Zr5W3 (P4/mmm)

Zr5W3 was derived from Ta5W3 (P4/mmm) by replacing Ta by Zr.

VASP relaxed the cell in r2SCAN, with PBE PAW potentials (Zr_sv, W_sv), a 500 eV cutoff, Gaussian smearing of 0.1 eV. That geometry also served for LDA (Quantum ESPRESSO). A copy was also relaxed with PBEsol (VASP) and the machine-learned potential SevenNet-l3i5.

Computing times, on virtual CPUs of a shared Intel Xeon server
Method | k-points | One run
r2SCAN (VASP) | 12×12×3 | not given
r2SCAN (GPAW) | 12×12×3 | 4.6 min on 8 CPUs
PBEsol (VASP) | 12×12×3 | not given
LDA (Quantum ESPRESSO) | 12×12×3 | not given
LAK (VASP) | 12×12×3 | not given
MN15-L (VASP) | 12×12×3 | not given
SevenNet-l3i5 | n/a | under 1 s on 1 CPU
One run is the wall time to compute the 8-atom cell from scratch, at fixed geometry with those k-points, plus any analysis of its bands, orbitals and charges, which differs between methods.

The density of states is a broadened average over interpolated bands, and can be 20% or more from the value at the Fermi level itself.

Tetragonal, P4/mmm (No. 123), with a = 3.401 Å, c = 13.853 Å
Zr 1a (0, 0, 0), 2g (0, 0, 0.2322), 2h (1/2, 1/2, 0.3863)
W 1b (0, 0, 1/2), 2h (1/2, 1/2, 0.1250)

Property | r2SCAN | PBEsol | SevenNet-l3i5 | LDA
Formation energy (eV/atom) | 0.203 | 0.160 | 0.101 | n/a
Volume per atom (Å³) | 20.03 | 19.28 | 20.35 | n/a
Bulk modulus (GPa) | n/a | n/a | 119 | n/a
Density of states at E_F (states/eV per atom) | 1.36 | 1.47 | n/a | 1.47

It has no band gap in r2SCAN, and the states at the Fermi level are mainly Zr d and W d. The force field EAM has no result, as it relaxes the crystal to another structure.

At 0 K, SevenNet-l3i5 finds no imaginary vibration in a supercell of 32 atoms. In r2SCAN it is unstable against its elements.